Relaxed structures: NiAl2O4

The amount of Co in NiAl2O4 was varied, by putting it in place of one Ni atom in cells of 56 and 28 atoms. In each cell the atoms and the lattice relaxed.

Co substituting for Ni in NiAl2O4 (Fd-3m), 12.5% Co, spin-polarized, relaxed in r2SCAN:
{"group": "P-43m", "cell": {"a": 8.075}, "sites": [["Al", "4e", 0.3757, 0.3757, 0.6243], ["Al", "12i", 0.126, 0.126, 0.6237], ["Co", "1a", 0, 0, 0], ["Ni", "3c", 0, 0.5, 0.5], ["Ni", "4e", 0.2506, 0.2506, 0.2506], ["O", "4e", 0.1403, 0.1403, 0.8597], ["O", "4e", 0.3889, 0.3889, 0.3889], ["O", "12i", 0.1108, 0.1108, 0.3896], ["O", "12i", 0.1416, 0.3626, 0.6374]]}

Co substituting for Ni in NiAl2O4 (Fd-3m), 12.5% Co, spin-polarized, relaxed in PBEsol:
{"group": "P-43m", "cell": {"a": 8.071}, "sites": [["Al", "4e", 0.3749, 0.3749, 0.6251], ["Al", "12i", 0.1251, 0.1251, 0.6247], ["Co", "1a", 0, 0, 0], ["Ni", "3c", 0, 0.5, 0.5], ["Ni", "4e", 0.2511, 0.2511, 0.2511], ["O", "4e", 0.1383, 0.1383, 0.8617], ["O", "4e", 0.389, 0.389, 0.389], ["O", "12i", 0.1112, 0.1112, 0.3884], ["O", "12i", 0.139, 0.3611, 0.6389]]}

Co substituting for Ni in NiAl2O4 (Fd-3m), 25% Co, spin-polarized, relaxed in r2SCAN:
{"group": "P-4m2", "cell": {"a": 5.762, "c": 7.948}, "sites": [["Al", "4j", 0, 0.2492, 0.3752], ["Al", "4k", 0.2496, 0.5, 0.1251], ["Co", "1a", 0, 0, 0], ["Ni", "1c", 0.5, 0.5, 0.5], ["Ni", "2g", 0, 0.5, 0.7443], ["O", "4j", 0, 0.2154, 0.6147], ["O", "4j", 0, 0.2817, 0.1381], ["O", "4k", 0.2183, 0.5, 0.3663], ["O", "4k", 0.2791, 0.5, 0.8864]]}

Co substituting for Ni in NiAl2O4 (Fd-3m), 25% Co, spin-polarized, relaxed in PBEsol:
{"group": "P-4m2", "cell": {"a": 5.712, "c": 8.066}, "sites": [["Al", "4j", 0, 0.2505, 0.3751], ["Al", "4k", 0.2504, 0.5, 0.1251], ["Co", "1a", 0, 0, 0], ["Ni", "1c", 0.5, 0.5, 0.5], ["Ni", "2g", 0, 0.5, 0.7475], ["O", "4j", 0, 0.2218, 0.6115], ["O", "4j", 0, 0.2772, 0.1383], ["O", "4k", 0.2216, 0.5, 0.3612], ["O", "4k", 0.2771, 0.5, 0.8886]]}
